Crystal record: Mg4LaAg (P4/mmm)

Mg4LaAg was modelled from Mg4ScAg (P4/mmm) by replacing Sc by La.

Method
Our DFT code relaxed the cell in r2SCAN, with our DFT code's soft PAW datasets, plane waves to 500 eV, Gaussian smearing of 0.1 eV. A copy was also relaxed with the hybrid HSE06 (our DFT code) and PBEsol (our DFT code).

Computing times, on virtual CPUs of a shared AMD EPYC server
Method | k-points | One run
r2SCAN (our DFT code) | 11×11×3 | 40 s on 1 CPU
r2SCAN (VASP) | 11×11×3 | not given
PBEsol (our DFT code) | 11×11×3 | 25 s on 1 CPU
SCAN+rVV10 (VASP) | 11×11×3 | not given
SCAN (VASP) | 11×11×3 | not given
HSE06 (our DFT code) | 9×9×3 | 41 s on 4 CPUs
One run is the wall time to compute the 6-atom cell from scratch, at fixed geometry with those k-points, plus any analysis of its bands, orbitals and charges, which differs between methods.

HSE06 tends to make a metal's bands too wide and its moments too large, so a GGA is often nearer to measurement. The density of states is a broadened average over interpolated bands, and can be 20% or more from the value at the Fermi level itself.

Structure
The crystal is tetragonal (P4/mmm). Its primitive cell in JSON:
{"lattice_angstrom": [[3.4043, 0.0, 0.0], [0.0, 3.4043, 0.0], [0.0, 0.0, 12.1978]], "species": ["Mg", "Mg", "Mg", "Mg", "La", "Ag"], "fractional": [[0.0, 0.0, 0.3715], [0.0, 0.0, 0.6285], [0.5, 0.5, 0.2083], [0.5, 0.5, 0.7917], [0.0, 0.0, 0.0], [0.5, 0.5, 0.5]]}

Properties
Formation energy (eV/atom): r2SCAN gives −0.114, HSE06 gives −0.124, PBEsol gives −0.116
Volume per atom (Å³): r2SCAN gives 23.56, HSE06 gives 23.97, PBEsol gives 22.95
Bulk modulus (GPa): HSE06 gives 41, PBEsol gives 43
Density of states at E_F (states/eV per atom): r2SCAN gives 0.50, HSE06 gives 0.45, PBEsol gives 0.57

It has no band gap in r2SCAN. It has none in HSE06 either. With 14×14×4 k-points in place of 11×11×3, r2SCAN gives a density of states at E_F of 0.54 states/eV per atom.

Stability
At 0 K, r2SCAN finds no imaginary vibration at the zone centre, though the machine-learned potential MACE-MPA-0 finds a vibration that is very soft or unstable.